Relaxed structures: PdPbF6

One point defect at a time was put into PdPbF6: Pb vacancy; H interstitial. The perfect cell has 32 atoms. Its lattice was held, and the atoms relaxed.

PdPbF6 (R-3m), relaxed in r2SCAN:
{"group": "R-3m", "cell": {"a": 7.287, "c": 6.985}, "sites": [["F", "18h", 0.0962, 0.5481, 0.3376], ["Pb", "3a", 0, 0, 0], ["Pd", "3b", 0, 0, 0.5]]}

A neutral Pb vacancy in PdPbF6 (R-3m), 32-atom cell, relaxed in r2SCAN:
{"group": "R-3m", "cell": {"a": 7.287, "c": 27.939}, "sites": [["F", "18h", 0.0883, 0.5442, 0.5775], ["F", "18h", 0.0946, 0.5473, 0.837], ["F", "18h", 0.0994, 0.5497, 0.0818], ["F", "18h", 0.1036, 0.5518, 0.3388], ["Pb", "3b", 0, 0, 0.5], ["Pb", "6c", 0, 0, 0.253], ["Pd", "6c", 0, 0, 0.1278], ["Pd", "6c", 0, 0, 0.3713]]}

A neutral Pb vacancy in PdPbF6 (R-3m), 32-atom cell, relaxed in PBEsol:
{"group": "R-3m", "cell": {"a": 7.301, "c": 27.748}, "sites": [["F", "18h", 0.0892, 0.5446, 0.5785], ["F", "18h", 0.0953, 0.5477, 0.8364], ["F", "18h", 0.1007, 0.5503, 0.083], ["F", "18h", 0.104, 0.552, 0.3382], ["Pb", "3b", 0, 0, 0.5], ["Pb", "6c", 0, 0, 0.2531], ["Pd", "6c", 0, 0, 0.1272], ["Pd", "6c", 0, 0, 0.3722]]}

A neutral Pb vacancy in PdPbF6 (R-3m), 32-atom cell, relaxed in r2SCAN+rVV10:
{"group": "R-3m", "cell": {"a": 7.227, "c": 27.823}, "sites": [["F", "18h", 0.0868, 0.5434, 0.5779], ["F", "18h", 0.0935, 0.5467, 0.8373], ["F", "18h", 0.0979, 0.5489, 0.0818], ["F", "18h", 0.1018, 0.5509, 0.3391], ["Pb", "3b", 0, 0, 0.5], ["Pb", "6c", 0, 0, 0.2527], ["Pd", "6c", 0, 0, 0.1278], ["Pd", "6c", 0, 0, 0.3711]]}

A neutral H interstitial in PdPbF6 (R-3m), 32-atom cell, spin-polarized, relaxed in r2SCAN:
33
Lattice="-7.2867 0 0 3.6434 -6.3105 0 -3.6434 2.1035 9.3131" pbc="T T T"
F -3.592 -3.573 0.003
F -4.89 -1.324 0.003
F -2.304 -1.33 0.039
Pd -3.604 -2.081 1.192
Pb 0.17 -4.109 2.137
F 2.291 -5.563 2.237
F -0.029 -1.545 2.237
F -4.95 -2.858 2.342
F -2.34 -2.871 2.373
F -3.656 -0.591 2.373
F -2.409 -5.598 2.47
Pd -7.461 -0.101 3.48
H -1.29 -4.952 4.414
F -6.105 -3.525 4.515
F -1.583 -0.914 4.495
F -1.593 -3.847 4.566
Pb -3.816 -2.203 4.594
F -4.128 0.544 4.566
F -3.929 -4.974 4.738
F -6.272 -0.915 4.738
Pd 0.04 -4.184 5.918
F -3.508 -3.527 6.855
F -4.808 -1.274 6.855
F -2.228 -1.287 6.938
F -7.116 -2.579 7.139
Pb -7.343 -0.032 7.066
F -9.435 1.437 7.139
F -4.791 1.441 7.241
Pd -3.555 -2.052 8.071
Pb -7.094 -4.096 9.24
F -4.871 -2.813 9.25
F -2.291 -2.807 9.293
F -3.576 -0.581 9.293

A neutral H interstitial in PdPbF6 (R-3m), 32-atom cell, spin-polarized, relaxed in PBEsol:
33
Lattice="-7.3006 0 0 3.6503 -6.3225 0 -3.6503 2.1075 9.2493" pbc="T T T"
F -2.335 -1.348 0.007
Pd -3.621 -2.091 1.18
Pb 0.196 -4.102 2.121
F 2.296 -5.583 2.211
F -0.037 -1.543 2.211
F -4.957 -2.862 2.345
F -2.422 -5.613 2.432
F -2.358 -2.874 2.369
F -3.668 -0.606 2.369
Pd -7.472 -0.099 3.457
H -1.286 -4.958 4.37
F -1.578 -3.842 4.53
F -6.109 -3.527 4.484
F -1.568 -0.905 4.492
F -4.116 0.555 4.53
Pb -3.803 -2.196 4.562
F -3.92 -4.983 4.713
F -6.276 -0.903 4.713
Pd 0.043 -4.19 5.876
F -3.523 -3.531 6.799
F -4.819 -1.285 6.799
F -2.248 -1.298 6.879
Pb -7.375 -0.043 7.017
F -7.128 -2.593 7.098
F -9.46 1.445 7.098
F -4.793 1.448 7.199
Pd -3.57 -2.061 8.019
Pb -7.093 -4.095 9.178
F -4.88 -2.817 9.208
F -2.308 -2.813 9.245
F -7.264 -1.474 9.236
F -3.591 -0.593 9.245
F -8.559 0.769 9.236

A neutral H interstitial in PdPbF6 (R-3m), 32-atom cell, spin-polarized, relaxed in r2SCAN+rVV10:
33
Lattice="-7.2274 0 0 3.6137 -6.2591 0 -3.6137 2.0864 9.2742" pbc="T T T"
F -3.55 -3.548 0.005
F -4.847 -1.301 0.005
F -2.262 -1.306 0.044
Pd -3.565 -2.058 1.191
Pb 0.135 -4.095 2.129
F 2.279 -5.507 2.215
F -0.016 -1.532 2.215
F -4.91 -2.835 2.334
F -2.3 -2.85 2.367
F -3.618 -0.567 2.367
F -2.368 -5.54 2.463
Pd -7.397 -0.098 3.464
H -1.296 -4.921 4.394
F -1.595 -3.814 4.548
F -6.058 -3.498 4.488
F -1.581 -0.913 4.463
F -4.1 0.526 4.548
Pb -3.796 -2.192 4.58
F -3.906 -4.929 4.727
F -6.221 -0.918 4.727
Pd 0.033 -4.153 5.894
F -3.482 -3.513 6.826
F -4.784 -1.259 6.826
F -2.21 -1.276 6.886
Pb -7.261 -0.019 7.04
F -7.063 -2.554 7.114
F -9.357 1.419 7.114
F -4.771 1.418 7.21
Pd -3.523 -2.034 8.034
Pb -7.057 -4.074 9.213
F -4.83 -2.788 9.227
F -2.255 -2.785 9.248
F -3.539 -0.56 9.248
